Relaxed structures: Pt2Ni6Ge3Si5

One point defect at a time was put into Pt2Ni6Ge3Si5: Ni vacancy (site 4 of 6); B interstitial. The perfect cell has 32 atoms. Its lattice was held, and the atoms relaxed.

Pt2Ni6Ge3Si5 (Pm), relaxed in r2SCAN:
{"group": "Pm", "cell": {"a": 7.828, "b": 3.47, "c": 7.859, "beta": 95.79}, "sites": [["Ge", "1b", 0.283, 0.5, 0.8687], ["Ge", "1b", 0.3806, 0.5, 0.3127], ["Ge", "1b", 0.8023, 0.5, 0.3891], ["Ni", "1a", 0.0799, 0, 0.901], ["Ni", "1a", 0.5974, 0, 0.406], ["Ni", "1a", 0.9057, 0, 0.6003], ["Ni", "1b", 0.0988, 0.5, 0.4067], ["Ni", "1b", 0.4029, 0.5, 0.6009], ["Ni", "1b", 0.9114, 0.5, 0.0984], ["Pt", "1a", 0.4006, 0, 0.0947], ["Pt", "1b", 0.6077, 0.5, 0.8997], ["Si", "1a", 0.1027, 0, 0.1994], ["Si", "1a", 0.1972, 0, 0.6068], ["Si", "1a", 0.6236, 0, 0.6894], ["Si", "1a", 0.7124, 0, 0.1276], ["Si", "1b", 0.8938, 0.5, 0.7986]]}

Pt2Ni6Ge3Si5 (Pm), relaxed in PBEsol:
{"group": "Pm", "cell": {"a": 7.781, "b": 3.468, "c": 7.815, "beta": 95.35}, "sites": [["Ge", "1b", 0.2814, 0.5, 0.8696], ["Ge", "1b", 0.3804, 0.5, 0.3117], ["Ge", "1b", 0.8, 0.5, 0.3902], ["Ni", "1a", 0.0783, 0, 0.9016], ["Ni", "1a", 0.5947, 0, 0.4056], ["Ni", "1a", 0.9069, 0, 0.5979], ["Ni", "1b", 0.0979, 0.5, 0.4093], ["Ni", "1b", 0.4059, 0.5, 0.6012], ["Ni", "1b", 0.9129, 0.5, 0.0981], ["Pt", "1a", 0.4004, 0, 0.0929], ["Pt", "1b", 0.6078, 0.5, 0.9017], ["Si", "1a", 0.1018, 0, 0.2016], ["Si", "1a", 0.1998, 0, 0.6057], ["Si", "1a", 0.6232, 0, 0.6901], ["Si", "1a", 0.7139, 0, 0.1264], ["Si", "1b", 0.8948, 0.5, 0.7965]]}

A neutral Ni vacancy (site 4 of 6) in Pt2Ni6Ge3Si5 (Pm), 32-atom cell, relaxed in r2SCAN:
31
Lattice="0 -6.9391 0 7.8582 0 -0.0819 -0.7087 3.4695 7.7958" pbc="T T T"
Ni 7.035 -5.204 0.63
Ni 6.997 -1.735 0.616
Ni 3.06 -3.518 0.711
Ni 3.06 0.049 0.711
Si 1.481 -5.204 0.83
Si 1.539 -1.735 0.808
Ge 4.63 -1.735 1.263
Ge 4.666 -5.204 1.509
Si 6.627 -3.463 2.177
Si 6.627 -0.007 2.177
Si 2.171 -3.482 2.905
Si 2.171 0.013 2.905
Pt 0.512 -1.735 3.036
Pt 0.493 -5.204 3.065
Ni 4.386 -3.443 3.068
Ni 4.386 -0.026 3.068
Pt 6.682 -3.489 4.603
Ni 2.717 -1.735 4.591
Pt 6.682 0.019 4.603
Ni 2.704 1.735 4.637
Ge 4.975 -1.735 4.729
Ge 4.908 1.735 4.972
Ge 0.527 -1.735 5.574
Ge 0.546 1.735 5.592
Si 2.563 -3.456 6.227
Si 2.563 -0.013 6.227
Si 5.676 -3.468 6.951
Ni 4.052 -1.735 6.969
Si 5.676 -0.002 6.951
Ni 0.138 -3.475 7.167
Ni 0.138 0.006 7.167

A neutral Ni vacancy (site 4 of 6) in Pt2Ni6Ge3Si5 (Pm), 32-atom cell, relaxed in PBEsol:
31
Lattice="0 -6.9354 0 7.8149 0 -0.051 -0.6746 3.4677 7.7521" pbc="T T T"
Ni 6.997 -5.202 0.643
Ni 6.975 -1.734 0.631
Ni 3.063 -3.522 0.709
Ni 3.063 0.054 0.709
Si 1.485 -5.202 0.82
Si 1.551 -1.734 0.806
Ge 4.607 -1.734 1.264
Ge 4.637 -5.202 1.543
Si 6.611 -3.459 2.184
Si 6.611 -0.008 2.184
Si 2.165 -3.478 2.903
Si 2.165 0.01 2.903
Pt 0.487 -5.202 3.049
Pt 0.505 -1.734 3.027
Ni 4.375 -3.433 3.085
Ni 4.375 -0.035 3.085
Pt 6.677 -3.488 4.611
Ni 2.719 -1.734 4.56
Pt 6.677 0.02 4.611
Ni 2.703 1.734 4.594
Ge 4.974 -1.734 4.731
Ge 4.902 1.734 4.95
Ge 0.54 -1.734 5.565
Ge 0.555 1.734 5.577
Si 2.595 -3.466 6.186
Si 2.595 -0.002 6.186
Si 5.644 -3.473 6.945
Si 5.644 0.005 6.945
Ni 4.034 -1.734 6.961
Ni 0.154 -3.476 7.145
Ni 0.154 0.008 7.145

A neutral B interstitial in Pt2Ni6Ge3Si5 (Pm), 32-atom cell, relaxed in r2SCAN:
33
Lattice="0 -6.9391 0 7.8582 0 -0.0819 -0.7087 3.4695 7.7958" pbc="T T T"
Ni 7.025 -5.145 0.603
Ni 7.049 -1.708 0.582
Ni 3.073 -3.428 0.736
Si 1.5 -5.144 0.837
Si 1.516 -1.692 0.825
Ni 3.075 0.063 0.758
Ge 4.716 -1.731 1.439
Ge 4.697 -5.143 1.506
Si 6.655 -3.422 2.146
Si 6.691 0.035 2.144
Si 2.075 0.044 2.757
Si 2.187 -3.409 2.931
Ni 4.495 -0.033 2.983
Pt 0.486 -5.127 3.057
Ni 4.423 -3.396 3.072
Pt 0.481 -1.71 3.054
B 3.124 0.134 4.398
Pt 6.669 -3.45 4.603
Pt 6.69 0.061 4.605
Ni 2.658 -1.815 4.707
Ge 4.881 1.754 4.691
Ni 2.609 2.035 4.737
Ge 4.946 -1.693 4.776
Ge 0.458 -1.71 5.599
Ge 0.461 1.817 5.629
Si 2.479 0.043 6.299
Si 2.435 -3.373 6.355
Si 5.628 -3.425 6.926
Si 5.65 0.048 6.908
Ni 4.033 -1.695 7.009
Ni 4.034 1.796 6.966
Ni 0.06 -3.405 7.22
Ni 0.146 0.046 7.167

A neutral B interstitial in Pt2Ni6Ge3Si5 (Pm), 32-atom cell, relaxed in PBEsol:
33
Lattice="0 -6.9354 0 7.8149 0 -0.051 -0.6746 3.4677 7.7521" pbc="T T T"
Ni 6.987 -5.144 0.62
Ni 7.022 -1.714 0.586
Ni 3.081 -3.433 0.746
Si 1.508 -5.145 0.831
Si 1.53 -1.692 0.813
Ni 3.088 0.063 0.758
Ge 4.698 -1.744 1.445
Ge 4.667 -5.153 1.555
Si 6.672 0.028 2.143
Si 6.639 -3.423 2.151
Si 2.078 0.035 2.757
Si 2.172 -3.397 2.909
Pt 0.486 -5.131 3.044
Pt 0.47 -1.706 3.041
Ni 4.472 -0.085 3.006
Ni 4.405 -3.383 3.092
B 3.121 0.185 4.409
Pt 6.662 -3.465 4.603
Ni 2.677 -1.781 4.644
Pt 6.683 0.067 4.602
Ge 4.87 1.747 4.676
Ni 2.608 2.083 4.69
Ge 4.961 -1.704 4.796
Ge 0.467 -1.711 5.572
Ge 0.482 1.814 5.616
Si 2.458 -3.343 6.314
Si 2.478 0.022 6.287
Si 5.608 -3.43 6.92
Si 5.626 0.048 6.896
Ni 4.006 1.796 6.936
Ni 4.021 -1.694 7.011
Ni 0.17 0.041 7.14
Ni 0.088 -3.4 7.194
